HfWO4 (P4/nmm)

This crystal was built from HfTiO4 (Pmmn; itself made from HfO2 by substitution) by replacing Ti by W.

The geometry is from r2SCAN (VASP, 520 eV cutoff) under symmetry constraints. Values from the machine-learned potential PET-OMat-S follow a separate relaxation.

Computing times, on virtual CPUs of a shared Intel Xeon server
Method | k-points | One run
r2SCAN (VASP) | 9×9×3 | 2.8 min on 2 CPUs
LAK (VASP) | 9×9×3 | 2.9 min on 2 CPUs
HSE06 (VASP) | 5×5×2 | 9.6 min on 16 CPUs
PET-OMat-S | n/a | under 1 s on 1 CPU
One run is the wall time to compute the 12-atom cell from scratch, at fixed geometry with those k-points, plus any analysis of its bands, orbitals and charges, which differs between methods.

The density of states is a broadened average over interpolated bands, and can be 20% or more from the value at the Fermi level itself.

Formation energy (eV/atom): r2SCAN gives −2.666
Volume per atom (Å³): r2SCAN gives 10.27, PET-OMat-S gives 10.81
Bulk modulus (GPa): PET-OMat-S gives 249
Density of states within 0.4 eV of E_F (states/eV per atom): r2SCAN gives 0.68

It has no band gap in r2SCAN, and the states at the Fermi level are mainly W d.

At 0 K, PET-OMat-S finds it unstable, with imaginary vibration in a supercell of 48 atoms (down to 97i cm⁻¹).

The crystal is tetragonal (P4/nmm). Its primitive cell in POSCAR format:
HfWO4
1.0
3.5482 0 0
0 3.5479 0
0 0 9.7926
O W Hf
8 2 2
Direct
0 0.5 0.2574
0.5 0 0.2574
0.5 0 0
0 0.5 0
0 0.5 0.7426
0.5 0 0.7426
0.5 0 0.5
0 0.5 0.5
0.5 0.5 0.6213
0 0 0.3787
0.5 0.5 0.1283
0 0 0.8717